Monoclinic Mg2Sn2PAs3 from first principles

Mg2Sn2PAs3 was built from Mg2Sn2PAs3 (C2) by rearranging the Mg and Sn atoms into a pattern of space group Pm.

VASP relaxed the cell in r2SCAN, with PBE PAW potentials (Mg, P, As, Sn_d), a 450 eV cutoff, Gaussian smearing of 0.02 eV. That geometry also served for the hybrid HSE06 (VASP). A copy was also relaxed with PBEsol (VASP).

Computing times, on virtual CPUs of a shared Intel Xeon server
Method | k-points | One run
r2SCAN (VASP) | 4×4×3 | 6.3 min on 2 CPUs
PBEsol (VASP) | 4×4×3 | 3.1 min on 2 CPUs
mBJ (VASP) | 4×4×3 | 6 min on 1 CPU
HSE06 (VASP) | 2×2×2 | 3.4 min on 12 CPUs
HSE12s (VASP) | 2×2×2 | 3.4 min on 12 CPUs
One run is the wall time to compute the 16-atom cell from scratch, at fixed geometry with those k-points, plus any analysis of its bands, orbitals and charges, which differs between methods.

The formation energy's elemental references include orthorhombic P.

Monoclinic, Pm (No. 6), with a = 7.302 Å, b = 8.525 Å, c = 7.322 Å, β = 108.8°
Mg 1a (0.265, 0, 0.505), 1b (0.729, 1/2, 0.975), 2c (0.738, 0.257, 0.514)
Sn 2c (0.258, 0.245, 0.993), 1b (0.271, 1/2, 0.519), 1a (0.742, 0, 0.985)
P 1b (0.624, 1/2, 0.620), 1a (0.123, 0, 0.125)
As 1b (0.120, 1/2, 0.129), 1a (0.633, 0, 0.620), 2c (0.115, 0.249, 0.616), 2c (0.636, 0.250, 0.136)

Mg has 3 As at 2.52 to 2.71 and 1 P at 2.45 to 2.64 Å; Sn has 3 As at 2.53 to 2.71 and 1 P at 2.44 to 2.64 Å.

Band gap (eV): r2SCAN gives 0.04, HSE06 gives 0.35, PBEsol gives 0.02
Formation energy (eV/atom): r2SCAN gives −0.381, PBEsol gives −0.242
Volume per atom (Å³): r2SCAN gives 26.96, PBEsol gives 26.87

The r2SCAN gap is so narrow that the bands may be crossed or inverted.

At 0 K, the machine-learned potential MACE-MPA-0 finds no imaginary vibration at the zone centre. In r2SCAN another ordering, of space group P1, lies 35 meV/atom lower.